Relaxed structures: Ru7Rh2Ni

The amount of Pt in Ru7Rh2Ni was varied, by putting it in place of one Rh atom (next to 6 Rh and 6 Ru) in cells of 30 and 20 atoms. In each cell the atoms and the lattice relaxed.

Pt substituting for Rh (next to 6 Rh and 6 Ru) in Ru7Rh2Ni (P3m1), 16.7% Pt, relaxed in r2SCAN:
{"group": "P31m", "cell": {"a": 4.673, "c": 21.175}, "sites": [["Ni", "3c", 0, 0.6667, 0.2483], ["Pt", "1a", 0, 0, 0.7501], ["Rh", "1a", 0, 0, 0.3457], ["Rh", "2b", "1/3", "2/3", 0.3456], ["Rh", "2b", "1/3", "2/3", 0.7503], ["Ru", "1a", 0, 0, 0.154], ["Ru", "1a", 0, 0, 0.5465], ["Ru", "1a", 0, 0, 0.9536], ["Ru", "2b", "1/3", "2/3", 0.1541], ["Ru", "2b", "1/3", "2/3", 0.5464], ["Ru", "2b", "1/3", "2/3", 0.9537], ["Ru", "3c", 0, 0.6657, 0.8544], ["Ru", "3c", 0, 0.6657, 0.6452], ["Ru", "3c", 0, 0.6666, 0.4472], ["Ru", "3c", 0, 0.6667, 0.0548]]}

Pt substituting for Rh (next to 6 Rh and 6 Ru) in Ru7Rh2Ni (P3m1), 16.7% Pt, relaxed in PBEsol:
{"group": "P31m", "cell": {"a": 4.65, "c": 21.106}, "sites": [["Ni", "3c", 0, 0.6667, 0.2485], ["Pt", "1a", 0, 0, 0.7501], ["Rh", "1a", 0, 0, 0.346], ["Rh", "2b", "1/3", "2/3", 0.3459], ["Rh", "2b", "1/3", "2/3", 0.7503], ["Ru", "1a", 0, 0, 0.1538], ["Ru", "1a", 0, 0, 0.5467], ["Ru", "1a", 0, 0, 0.9534], ["Ru", "2b", "1/3", "2/3", 0.1538], ["Ru", "2b", "1/3", "2/3", 0.5466], ["Ru", "2b", "1/3", "2/3", 0.9536], ["Ru", "3c", 0, 0.6657, 0.6455], ["Ru", "3c", 0, 0.6657, 0.8541], ["Ru", "3c", 0, 0.6666, 0.4472], ["Ru", "3c", 0, 0.6667, 0.0546]]}

Pt substituting for Rh (next to 6 Rh and 6 Ru) in Ru7Rh2Ni (P3m1), 16.7% Pt, relaxed in HSE06:
{"group": "P31m", "cell": {"a": 4.645, "c": 21.027}, "sites": [["Ni", "3c", 0, 0.6668, 0.2475], ["Pt", "1a", 0, 0, 0.7502], ["Rh", "1a", 0, 0, 0.3465], ["Rh", "2b", "1/3", "2/3", 0.3464], ["Rh", "2b", "1/3", "2/3", 0.7505], ["Ru", "1a", 0, 0, 0.1535], ["Ru", "1a", 0, 0, 0.5467], ["Ru", "1a", 0, 0, 0.9535], ["Ru", "2b", "1/3", "2/3", 0.1536], ["Ru", "2b", "1/3", "2/3", 0.5466], ["Ru", "2b", "1/3", "2/3", 0.9537], ["Ru", "3c", 0, 0.6654, 0.8547], ["Ru", "3c", 0, 0.6655, 0.6449], ["Ru", "3c", 0, 0.6666, 0.4477], ["Ru", "3c", 0, 0.6666, 0.0546]]}

Pt substituting for Rh (next to 6 Rh and 6 Ru) in Ru7Rh2Ni (P3m1), 25% Pt, relaxed in r2SCAN:
20
Lattice="2.6993 0 0 -1.3496 2.3376 0 0 0 42.4285" pbc="T T T"
Ru 1.35 0.779 0.925
Ru 0 0 3
Pt 1.35 0.779 5.298
Ru 0 0 7.602
Ru 1.35 0.779 9.677
Ru 0 0 11.781
Rh 1.35 0.779 13.933
Ni 0 0 15.998
Ru 1.35 0.779 17.998
Ru 0 0 20.088
Ru 1.35 0.779 22.23
Ru 0 0 24.332
Rh 1.35 0.779 26.509
Ru 0 0 28.7
Ru 1.35 0.779 30.802
Ru 0 0 32.907
Rh 1.35 0.779 35.055
Ni 0 0 37.12
Ru 1.35 0.779 39.117
Ru 0 0 41.213

Pt substituting for Rh (next to 6 Rh and 6 Ru) in Ru7Rh2Ni (P3m1), 25% Pt, relaxed in PBEsol:
20
Lattice="2.6862 0 0 -1.3431 2.3263 0 0 0 42.2831" pbc="T T T"
Ru 1.343 0.775 0.928
Ru 0 0 3.002
Pt 1.343 0.775 5.28
Ru 0 0 7.565
Ru 1.343 0.775 9.638
Ru 0 0 11.737
Rh 1.343 0.775 13.877
Ni 0 0 15.937
Ru 1.343 0.775 17.939
Ru 0 0 20.022
Ru 1.343 0.775 22.155
Ru 0 0 24.254
Rh 1.343 0.775 26.419
Ru 0 0 28.597
Ru 1.343 0.775 30.695
Ru 0 0 32.795
Rh 1.343 0.775 34.932
Ni 0 0 36.991
Ru 1.343 0.775 38.991
Ru 0 0 41.08

Pt substituting for Rh (next to 6 Rh and 6 Ru) in Ru7Rh2Ni (P3m1), 25% Pt, relaxed in HSE06:
20
Lattice="2.6822 0 0 -1.3411 2.3229 0 0 0 42.1501" pbc="T T T"
Ru 1.341 0.774 0.909
Ru 0 0 2.97
Pt 1.341 0.774 5.263
Ru 0 0 7.574
Ru 1.341 0.774 9.623
Ru 0 0 11.706
Rh 1.341 0.774 13.829
Ni 0 0 15.91
Ru 1.341 0.774 17.884
Ru 0 0 19.968
Ru 1.341 0.774 22.088
Ru 0 0 24.182
Rh 1.341 0.774 26.337
Ru 0 0 28.518
Ru 1.341 0.774 30.595
Ru 0 0 32.68
Rh 1.341 0.774 34.799
Ni 0 0 36.877
Ru 1.341 0.774 38.849
Ru 0 0 40.939
